Cubic MgRhPtAl from first principles

The starting structure is a calculated one from the Alexandria database (agm001303201).

Method
r2SCAN: meta-GGA DFT (our DFT code), gave the structure
PBEsol: plane-wave DFT (our DFT code), relaxed for itself

Computing times, on virtual CPUs of a shared AMD EPYC server
Method | k-points | One run
r2SCAN (our DFT code) | 10×10×10 | 24 s on 1 CPU
PBEsol (our DFT code) | 10×10×10 | 15 s on 1 CPU
OFR2 (VASP) | 10×10×10 | not given
r2SCAN+SOC (VASP) | 10×10×10 | not given
HSE06 (our DFT code) | 8×8×8 | 44 s on 2 CPUs
HSEsol (our DFT code) | 8×8×8 | 44 s on 2 CPUs
RPA@r2SCAN (VASP) | n/a | not given
PBEsol+DMFT (w2dynamics) | 18×18×18 | not given
One run is the wall time to compute the 4-atom cell from scratch, at fixed geometry with those k-points, plus any analysis of its bands, orbitals and charges, which differs between methods. The RPA's time for a cell covers about twenty starts of its program, on the primitive cell and several k-meshes, which count as one run. DMFT's k-points and times are for primitive cells, which can have fewer atoms, and one run covers its bands and all the iterations of its loop.

The plasma energy is the unscreened one, from the bands' slopes on the Fermi surface, which was sampled on a fine grid of its own, and not on the k-mesh. It is not the plasmon's energy, which is shifted by transitions between bands. Among metals that have been measured, Drude fits to optical data mostly come within 10% of such values for simple and noble metals. They are up to about 40% lower for transition metals and their compounds, and lower still for strongly correlated ones. Spin-orbit coupling can matter with Pt: in tests on metals with 5d elements, it lowered the plasma energy by 5% typically and 17% at most. The product ρλ of resistivity and mean free path follows from the Fermi surface alone, which was sampled on a fine grid of its own, and not on the k-mesh. It assumes one mean free path λ for all electrons, and gives neither ρ nor λ by itself. The smaller it is, the less resistivity a thin film's or wire's surfaces add. As a guide to real films it is rough: among metals that have been measured, fits to resistivity against thickness match it for some, and are larger for most, at times tenfold. Spin-orbit coupling can matter with Pt: in tests on W and Pt, it raised ρλ by 10 to 25%.

Structure
The crystal is cubic (F-43m). Its primitive cell in extended XYZ format, in Å:
4
Lattice="0 3.0492 3.0492 3.0492 0 3.0492 3.0492 3.0492 0" pbc="T T T"
Mg 0 0 0
Al 3.049 3.049 3.049
Rh 4.574 4.574 4.574
Pt 1.525 1.525 1.525

Stability
At 0 K, the machine-learned potential PET-OMat-S finds no imaginary vibration in a supercell of 32 atoms. The RPA's numerical error is about 5 meV per atom in a crystal with a clear gap and 15 in one without, or at times three times that, so it doesn't resolve smaller differences. In RPA@r2SCAN (VASP), at the r2SCAN geometry, this crystal's formation energy from the elements is −0.929 eV/atom.

Properties
Method | Formation energy (eV/atom) | Volume per atom (Å³) | Drude plasma energy (mean over directions), in eV | Resistivity times mean free path, ρλ (mean over directions), in 10⁻¹⁶ Ω m²
r2SCAN | −0.972 | 14.18 | 5.45 | 14.23
PBEsol | −0.888 | 14.09 | 5.40 | 13.64

It has no band gap in r2SCAN, and the states at the Fermi level are mainly Rh d and Al p. It has none in HSE06 or HSEsol either. Dynamical mean-field theory (PBEsol+DMFT in w2dynamics; U = 4.5 eV and J = 0.67 eV on Rh d) describes the paramagnet at 600 K. Such results depend on U and J. The paramagnet is a Fermi liquid. It has a mass enhancement of 1.1 and no large unscreened d moment.